VWIr4 (P2/m)

VWIr4 was built from CrIr2 (C2/m) by replacing Cr by W, then making a 1 + 1 superlattice of W and V (010) planes ({11-20} on the underlying hexagonal axes).

How was it computed?
We optimised the atoms and lattice with plane-wave r2SCAN in our DFT code, keeping the symmetry. For comparison we relaxed it with the hybrid HSE06 (our DFT code) and the machine-learned potential PET-OMAD-S.

Computing times, on virtual CPUs of a shared AMD EPYC server
Method | k-points | One run
r2SCAN (our DFT code) | 12×5×3 | 93 s on 1 CPU
r2SCAN (VASP) | 12×5×3 | not given
r2SCAN+D3(BJ) (our DFT code) | 12×5×3 | 57 s on 1 CPU
HSE06 (our DFT code) | 11×5×3 | 65 s on 8 CPUs
PET-OMAD-S | n/a | under 1 s on 1 CPU
One run is the wall time to compute the 12-atom cell from scratch, at fixed geometry with those k-points, plus any analysis of its bands, orbitals and charges, which differs between methods.

HSE06 tends to make a metal's bands too wide and its moments too large, so a GGA is often nearer to measurement. The density of states is a broadened average over interpolated bands, and can be 20% or more from the value at the Fermi level itself.

What does the calculation predict?
Property | r2SCAN | HSE06 | PET-OMAD-S
Formation energy (eV/atom) | −0.327 | −0.348 | −0.324
Volume per atom (Å³) | 14.26 | 14.09 | 14.05
Bulk modulus (GPa) | n/a | n/a | 315
Density of states within 0.4 eV of E_F (states/eV per atom) | 0.88 | 0.69 | n/a

It has no band gap in r2SCAN, and the states at the Fermi level are mainly Ir d and V d. It has none in HSE06 either.

What is known of its stability?
At 0 K, PBEsol in our DFT code finds no imaginary vibration at the zone centre.

Where are the atoms?
The crystal is monoclinic, P2/m (No. 10), with a = 6.516 Å, b = 2.742 Å, c = 9.898 Å, β = 104.6°. Its sites are V 2m (0.293, 0, 0.033); W 2n (0.302, 1/2, 0.533); Ir 2m (0.365, 0, 0.308), 2n (0.623, 1/2, 0.179), 2m (0.026, 0, 0.640), 2n (0.022, 1/2, 0.135).